Relaxed structures: FePt3

Hydrostatic pressure was applied to FePt3. The atoms and the lattice relaxed at each pressure.

FePt3 (P4/mmm), at 1.5 GPa, spin-polarized, relaxed in PBEsol (Quantum ESPRESSO):
{"group": "P4/mmm", "cell": {"a": 3.858, "c": 3.814}, "sites": [["Fe", "1a", 0, 0, 0], ["Pt", "1c", 0.5, 0.5, 0], ["Pt", "2e", 0, 0.5, 0.5]]}

FePt3 (P4/mmm), at 3 GPa, spin-polarized, relaxed in PBEsol (Quantum ESPRESSO):
{"group": "P4/mmm", "cell": {"a": 3.851, "c": 3.808}, "sites": [["Fe", "1a", 0, 0, 0], ["Pt", "1c", 0.5, 0.5, 0], ["Pt", "2e", 0, 0.5, 0.5]]}

FePt3 (P4/mmm), at 4.5 GPa, spin-polarized, relaxed in PBEsol (Quantum ESPRESSO):
{"group": "P4/mmm", "cell": {"a": 3.844, "c": 3.801}, "sites": [["Fe", "1a", 0, 0, 0], ["Pt", "1c", 0.5, 0.5, 0], ["Pt", "2e", 0, 0.5, 0.5]]}

FePt3 (P4/mmm), at 6 GPa, spin-polarized, relaxed in PBEsol (Quantum ESPRESSO):
{"group": "P4/mmm", "cell": {"a": 3.837, "c": 3.796}, "sites": [["Fe", "1a", 0, 0, 0], ["Pt", "1c", 0.5, 0.5, 0], ["Pt", "2e", 0, 0.5, 0.5]]}
